Relaxed structures: In3GaP4

One point defect at a time was put into In3GaP4: P vacancy (next to 2 Ga and 2 In); In vacancy (site 1 of 2). The perfect cell has 32 atoms. Its lattice was held, and the atoms relaxed.

In3GaP4 (P-4m2), relaxed in r2SCAN+D3(BJ)-ATM:
{"group": "P-4m2", "cell": {"a": 4.073, "c": 11.598}, "sites": [["Ga", "1b", 0.5, 0.5, 0], ["In", "1c", 0.5, 0.5, 0.5], ["In", "2e", 0, 0, 0.2406], ["P", "2g", 0, 0.5, 0.11], ["P", "2g", 0, 0.5, 0.6298]]}

A neutral P vacancy (next to 2 Ga and 2 In) in In3GaP4 (P-4m2), 32-atom cell, relaxed in r2SCAN:
{"group": "Imm2", "cell": {"a": 8.176, "b": 8.176, "c": 23.278}, "sites": [["Ga", "4d", 0, 0.2532, 0.7515], ["Ga", "4d", 0, 0.2617, 0.2523], ["In", "4c", 0.2142, 0, 0.3627], ["In", "4c", 0.2457, 0, 0.129], ["In", "4c", 0.2467, 0, 0.8725], ["In", "4c", 0.2494, 0.5, 0.1312], ["In", "4d", 0, 0.2505, 0.5002], ["In", "4d", 0, 0.2566, 0.9974], ["P", "2a", 0, 0, 0.0615], ["P", "2a", 0, 0, 0.5659], ["P", "2a", 0, 0, 0.8054], ["P", "2b", 0, 0.5, 0.0658], ["P", "2b", 0, 0.5, 0.3086], ["P", "2b", 0, 0.5, 0.5658], ["P", "2b", 0, 0.5, 0.8076], ["P", "8e", 0.2463, 0.2431, 0.4335], ["P", "8e", 0.2482, 0.2471, 0.1967]]}

A neutral P vacancy (next to 2 Ga and 2 In) in In3GaP4 (P-4m2), 32-atom cell, relaxed in PBEsol:
{"group": "Imm2", "cell": {"a": 8.144, "b": 8.144, "c": 23.158}, "sites": [["Ga", "4d", 0, 0.254, 0.752], ["Ga", "4d", 0, 0.2618, 0.2523], ["In", "4c", 0.2107, 0, 0.3605], ["In", "4c", 0.2446, 0, 0.1286], ["In", "4c", 0.2461, 0, 0.8735], ["In", "4c", 0.2483, 0.5, 0.1317], ["In", "4d", 0, 0.2502, 0.5004], ["In", "4d", 0, 0.2579, 0.9968], ["P", "2a", 0, 0, 0.0606], ["P", "2a", 0, 0, 0.5667], ["P", "2a", 0, 0, 0.8058], ["P", "2b", 0, 0.5, 0.0659], ["P", "2b", 0, 0.5, 0.3095], ["P", "2b", 0, 0.5, 0.566], ["P", "2b", 0, 0.5, 0.8084], ["P", "8e", 0.2455, 0.2406, 0.4331], ["P", "8e", 0.248, 0.246, 0.197]]}

A neutral In vacancy (site 1 of 2) in In3GaP4 (P-4m2), 32-atom cell, relaxed in r2SCAN:
{"group": "Imm2", "cell": {"a": 8.176, "b": 8.176, "c": 23.278}, "sites": [["Ga", "8e", 0.2452, 0.2468, 0.4976], ["In", "2a", 0, 0, 0.1191], ["In", "2a", 0, 0, 0.6218], ["In", "2a", 0, 0, 0.8794], ["In", "2b", 0, 0.5, 0.1205], ["In", "2b", 0, 0.5, 0.3788], ["In", "2b", 0, 0.5, 0.62], ["In", "2b", 0, 0.5, 0.8783], ["In", "8e", 0.2481, 0.2414, 0.2526], ["P", "4c", 0.2335, 0, 0.3208], ["P", "4c", 0.2481, 0.5, 0.5534], ["P", "4c", 0.2488, 0, 0.5552], ["P", "4c", 0.2497, 0, 0.814], ["P", "4d", 0, 0.2422, 0.4409], ["P", "4d", 0, 0.2488, 0.1852], ["P", "4d", 0, 0.2509, 0.9448], ["P", "4d", 0, 0.2526, 0.6865]]}

A neutral In vacancy (site 1 of 2) in In3GaP4 (P-4m2), 32-atom cell, relaxed in PBEsol:
{"group": "Imm2", "cell": {"a": 8.144, "b": 8.144, "c": 23.158}, "sites": [["Ga", "8e", 0.2428, 0.2455, 0.4965], ["In", "2a", 0, 0, 0.1177], ["In", "2a", 0, 0, 0.623], ["In", "2a", 0, 0, 0.8792], ["In", "2b", 0, 0.5, 0.1206], ["In", "2b", 0, 0.5, 0.3822], ["In", "2b", 0, 0.5, 0.62], ["In", "2b", 0, 0.5, 0.8755], ["In", "8e", 0.2467, 0.2388, 0.2536], ["P", "4c", 0.2203, 0, 0.3239], ["P", "4c", 0.2465, 0.5, 0.5521], ["P", "4c", 0.2477, 0.5, 0.3147], ["P", "4c", 0.2481, 0, 0.5554], ["P", "4d", 0, 0.2274, 0.4378], ["P", "4d", 0, 0.2476, 0.185], ["P", "4d", 0, 0.2529, 0.9443], ["P", "4d", 0, 0.2539, 0.6877]]}

A neutral In vacancy (site 1 of 2) in In3GaP4 (P-4m2), 32-atom cell, relaxed in r2SCAN+D3(BJ)-ATM:
{"group": "Imm2", "cell": {"a": 8.146, "b": 8.146, "c": 23.196}, "sites": [["Ga", "8e", 0.2443, 0.2458, 0.497], ["In", "2a", 0, 0, 0.1181], ["In", "2a", 0, 0, 0.6224], ["In", "2a", 0, 0, 0.8793], ["In", "2b", 0, 0.5, 0.1205], ["In", "2b", 0, 0.5, 0.3809], ["In", "2b", 0, 0.5, 0.62], ["In", "2b", 0, 0.5, 0.8771], ["In", "8e", 0.2472, 0.2404, 0.2531], ["P", "4c", 0.2274, 0, 0.3222], ["P", "4c", 0.2469, 0.5, 0.5525], ["P", "4c", 0.2485, 0, 0.5553], ["P", "4c", 0.2487, 0.5, 0.3144], ["P", "4d", 0, 0.234, 0.4395], ["P", "4d", 0, 0.248, 0.1849], ["P", "4d", 0, 0.2518, 0.9446], ["P", "4d", 0, 0.2532, 0.6871]]}
